Relaxed structures: Ba2TiRuO6

One point defect at a time was put into Ba2TiRuO6: O vacancy (next to 2 Ru); Ru-on-Ti antisite. The perfect cell has 40 atoms. Its lattice was held, and the atoms relaxed.

A neutral O vacancy (next to 2 Ru) in Ba2TiRuO6 (P4/mmm), 40-atom cell, spin-polarized, relaxed in r2SCAN:
{"group": "Pmmm", "cell": {"a": 7.993, "b": 7.993, "c": 8.018}, "sites": [["Ba", "4u", 0, 0.2544, 0.2445], ["Ba", "4v", 0.5, 0.2506, 0.2492], ["O", "1a", 0, 0, 0], ["O", "1b", 0.5, 0, 0], ["O", "1d", 0.5, 0, 0.5], ["O", "1e", 0, 0.5, 0], ["O", "1f", 0.5, 0.5, 0], ["O", "1g", 0, 0.5, 0.5], ["O", "1h", 0.5, 0.5, 0.5], ["O", "4w", 0.2438, 0, 0.2474], ["O", "4x", 0.2507, 0.5, 0.2435], ["O", "4y", 0.2512, 0.2486, 0], ["O", "4z", 0.2397, 0.2434, 0.5], ["Ru", "2j", 0.2506, 0, 0.5], ["Ru", "2l", 0.2482, 0.5, 0.5], ["Ti", "2i", 0.249, 0, 0], ["Ti", "2k", 0.2521, 0.5, 0]]}

A neutral O vacancy (next to 2 Ru) in Ba2TiRuO6 (P4/mmm), 40-atom cell, spin-polarized, relaxed in PBEsol (doubtful):
{"group": "Pmmm", "cell": {"a": 7.908, "b": 7.908, "c": 7.972}, "sites": [["Ba", "4u", 0, 0.2538, 0.2451], ["Ba", "4v", 0.5, 0.2494, 0.2506], ["O", "1a", 0, 0, 0], ["O", "1b", 0.5, 0, 0], ["O", "1d", 0.5, 0, 0.5], ["O", "1e", 0, 0.5, 0], ["O", "1f", 0.5, 0.5, 0], ["O", "1g", 0, 0.5, 0.5], ["O", "1h", 0.5, 0.5, 0.5], ["O", "4w", 0.2433, 0, 0.248], ["O", "4x", 0.2507, 0.5, 0.2454], ["O", "4y", 0.2512, 0.2493, 0], ["O", "4z", 0.2405, 0.2478, 0.5], ["Ru", "2j", 0.2485, 0, 0.5], ["Ru", "2l", 0.2483, 0.5, 0.5], ["Ti", "2i", 0.249, 0, 0], ["Ti", "2k", 0.2522, 0.5, 0]]}

A neutral Ru-on-Ti antisite in Ba2TiRuO6 (P4/mmm), 40-atom cell, spin-polarized, relaxed in r2SCAN:
{"group": "P4/mmm", "cell": {"a": 7.993, "c": 8.018}, "sites": [["Ba", "8r", 0.2505, 0.2505, 0.2497], ["O", "2g", 0, 0, 0.2471], ["O", "2h", 0.5, 0.5, 0.2463], ["O", "4i", 0, 0.5, 0.2468], ["O", "4l", 0, 0.2516, 0], ["O", "4m", 0, 0.2515, 0.5], ["O", "4n", 0.25, 0.5, 0], ["O", "4o", 0.2504, 0.5, 0.5], ["Ru", "1a", 0, 0, 0], ["Ru", "1b", 0, 0, 0.5], ["Ru", "1d", 0.5, 0.5, 0.5], ["Ru", "2e", 0, 0.5, 0.5], ["Ti", "1c", 0.5, 0.5, 0], ["Ti", "2f", 0, 0.5, 0]]}

A neutral Ru-on-Ti antisite in Ba2TiRuO6 (P4/mmm), 40-atom cell, spin-polarized, relaxed in PBEsol (doubtful):
{"group": "P4/mmm", "cell": {"a": 7.908, "c": 7.972}, "sites": [["Ba", "8r", 0.2506, 0.2506, 0.2484], ["O", "2g", 0, 0, 0.2477], ["O", "2h", 0.5, 0.5, 0.2469], ["O", "4i", 0, 0.5, 0.2468], ["O", "4l", 0, 0.252, 0], ["O", "4m", 0, 0.2503, 0.5], ["O", "4n", 0.2505, 0.5, 0], ["O", "4o", 0.2498, 0.5, 0.5], ["Ru", "1a", 0, 0, 0], ["Ru", "1b", 0, 0, 0.5], ["Ru", "1d", 0.5, 0.5, 0.5], ["Ru", "2e", 0, 0.5, 0.5], ["Ti", "1c", 0.5, 0.5, 0], ["Ti", "2f", 0, 0.5, 0]]}
